Relaxed structures: CoNiSi4

In CoNiSi4, one Co atom in 4 was replaced by Fe, Ga or Ru. All runs used one cell of 24 atoms, in which the atoms and the lattice relaxed.

Fe substituting for Co in CoNiSi4 (P4/mmm), 1 in 4, relaxed in PBE (VASP):
{"group": "I4/mmm", "cell": {"a": 7.614, "c": 10.765}, "sites": [["Co", "2b", 0, 0, 0.5], ["Co", "4c", 0, 0.5, 0], ["Fe", "2a", 0, 0, 0], ["Ni", "8f", 0.25, 0.25, 0.25], ["Si", "16n", 0, 0.2491, 0.1223], ["Si", "16n", 0, 0.2505, 0.3768]]}

Ga substituting for Co in CoNiSi4 (P4/mmm), 1 in 4, relaxed in PBE (VASP):
{"group": "I4/mmm", "cell": {"a": 7.743, "c": 10.94}, "sites": [["Co", "2b", 0, 0, 0.5], ["Co", "4c", 0, 0.5, 0], ["Ga", "2a", 0, 0, 0], ["Ni", "8f", 0.25, 0.25, 0.25], ["Si", "16n", 0, 0.2464, 0.3787], ["Si", "16n", 0, 0.2666, 0.1314]]}

Ru substituting for Co in CoNiSi4 (P4/mmm), 1 in 4, relaxed in PBE (VASP):
{"group": "I4/mmm", "cell": {"a": 7.697, "c": 10.798}, "sites": [["Co", "2b", 0, 0, 0.5], ["Co", "4c", 0, 0.5, 0], ["Ni", "8f", 0.25, 0.25, 0.25], ["Ru", "2a", 0, 0, 0], ["Si", "16n", 0, 0.2497, 0.3771], ["Si", "16n", 0, 0.2578, 0.1266]]}
